Relaxed structures: SbGaSe2Te

In SbGaSe2Te, every Ga atom was replaced by Sc or In. Each began in the structure of SbGaSe2Te, and the atoms and the lattice relaxed within its symmetry.

SbGaSe2Te (R3m), unstable to distortion according to a learned potential, relaxed in PBE+D3(BJ):
{"group": "R3m", "cell": {"a": 4.0, "c": 27.764}, "sites": [["Ga", "3a", 0, 0, 0.5974], ["Sb", "3a", 0, 0, 0.39], ["Se", "3a", 0, 0, 0.7796], ["Se", "3a", 0, 0, 0.9901], ["Te", "3a", 0, 0, 0.2137]]}

SbScSe2Te (R3m), held on the lattice of SbGaSe2Te, relaxed in PBE+D3(BJ):
{"group": "R3m", "cell": {"a": 4.0, "c": 27.764}, "sites": [["Sb", "3a", 0, 0, 0.3939], ["Sc", "3a", 0, 0, 0.5997], ["Se", "3a", 0, 0, 0.7815], ["Se", "3a", 0, 0, 0.9885], ["Te", "3a", 0, 0, 0.2073]]}
